Relaxed structures: PdAu3

The crystal structure of PdAu3 was changed from Pmm2 to Pm-3m or I4/mmm. The composition was held, and the atoms and the lattice relaxed within each structure's symmetry.

PdAu3 (Pmm2), relaxed in PBEsol (our DFT code):
{"group": "Pmm2", "cell": {"a": 2.828, "b": 4.732, "c": 4.896}, "sites": [["Au", "1b", 0, 0.5, 0.3405], ["Au", "1c", 0.5, 0, 0.5122], ["Au", "1d", 0.5, 0.5, 0.8459], ["Pd", "1a", 0, 0, 0.0112]]}

PdAu3 (Pmm2), relaxed in OFR2 (VASP):
{"group": "Pmm2", "cell": {"a": 2.839, "b": 4.748, "c": 4.904}, "sites": [["Au", "1b", 0, 0.5, 0.3403], ["Au", "1c", 0.5, 0, 0.5122], ["Au", "1d", 0.5, 0.5, 0.8461], ["Pd", "1a", 0, 0, 0.0112]]}

PdAu3 (Pmm2), relaxed in SCAN (VASP):
{"group": "Pmm2", "cell": {"a": 2.815, "b": 4.771, "c": 4.911}, "sites": [["Au", "1b", 0, 0.5, 0.3369], ["Au", "1c", 0.5, 0, 0.5155], ["Au", "1d", 0.5, 0.5, 0.8423], ["Pd", "1a", 0, 0, 0.015]]}

PdAu3 (Pm-3m), relaxed in r2SCAN (our DFT code):
{"group": "Pm-3m", "cell": {"a": 4.068}, "sites": [["Au", "3c", 0, 0.5, 0.5], ["Pd", "1a", 0, 0, 0]]}

PdAu3 (Pm-3m), relaxed in SCAN (VASP):
{"group": "Pm-3m", "cell": {"a": 4.036}, "sites": [["Au", "3c", 0, 0.5, 0.5], ["Pd", "1a", 0, 0, 0]]}

PdAu3 (I4/mmm), relaxed in OFR2 (VASP):
{"group": "I4/mmm", "cell": {"a": 4.083, "c": 7.903}, "sites": [["Au", "2b", 0, 0, 0.5], ["Au", "4d", 0, 0.5, 0.25], ["Pd", "2a", 0, 0, 0]]}

PdAu3 (I4/mmm), relaxed in SCAN (VASP):
{"group": "I4/mmm", "cell": {"a": 4.103, "c": 7.811}, "sites": [["Au", "2b", 0, 0, 0.5], ["Au", "4d", 0, 0.5, 0.25], ["Pd", "2a", 0, 0, 0]]}
